Relaxed structures: NiCo2B

Biaxial strain was applied to NiCo2B in the (001) plane. Positive strain is tensile. Indices refer to the conventional cell of the ordered crystal (Pnma). The atoms and the rest of the lattice relaxed, so that the only stress is the imposed one.

NiCo2B (Pnma), +0.75% biaxial strain in the (001) plane, spin-polarized, relaxed in PBEsol (VASP):
{"group": "Pnma", "cell": {"a": 5.193, "b": 6.577, "c": 4.264}, "sites": [["B", "4c", 0.1151, 0.75, 0.9322], ["Co", "8d", 0.1834, 0.06, 0.149], ["Ni", "4c", 0.028, 0.25, 0.6292]]}

NiCo2B (Pnma), +1.5% biaxial strain in the (001) plane, spin-polarized, relaxed in PBEsol (VASP):
{"group": "Pnma", "cell": {"a": 5.231, "b": 6.626, "c": 4.23}, "sites": [["B", "4c", 0.1146, 0.75, 0.9294], ["Co", "8d", 0.183, 0.0603, 0.1476], ["Ni", "4c", 0.0286, 0.25, 0.6288]]}

NiCo2B (Pnma), +2.25% biaxial strain in the (001) plane, spin-polarized, relaxed in PBEsol (VASP):
{"group": "Pnma", "cell": {"a": 5.27, "b": 6.675, "c": 4.198}, "sites": [["B", "4c", 0.1141, 0.75, 0.9267], ["Co", "8d", 0.1825, 0.0605, 0.1463], ["Ni", "4c", 0.0291, 0.25, 0.6282]]}

NiCo2B (Pnma), +2.25% biaxial strain in the (001) plane, other dimensions held, spin-polarized, relaxed in PBEsol (VASP):
{"group": "Pnma", "cell": {"a": 5.27, "b": 6.675, "c": 4.299}, "sites": [["B", "4c", 0.1154, 0.75, 0.9318], ["Co", "8d", 0.1826, 0.0609, 0.1487], ["Ni", "4c", 0.0288, 0.25, 0.6301]]}
